Relaxed structures: HgZnTe2

In HgZnTe2, a fraction x of the Zn atoms was replaced by Cd. Every composition used one cell of 8 atoms with 2 of these sites, and the atoms and the lattice relaxed.

Hg2ZnCdTe4 (I-42m), relaxed in PBEsol (VASP):
{"group": "I-42m", "cell": {"a": 6.403, "c": 12.768}, "sites": [["Cd", "2a", 0, 0, 0], ["Hg", "4d", 0, 0.5, 0.25], ["Te", "8i", 0.2381, 0.2381, 0.6193], ["Zn", "2b", 0, 0, 0.5]]}
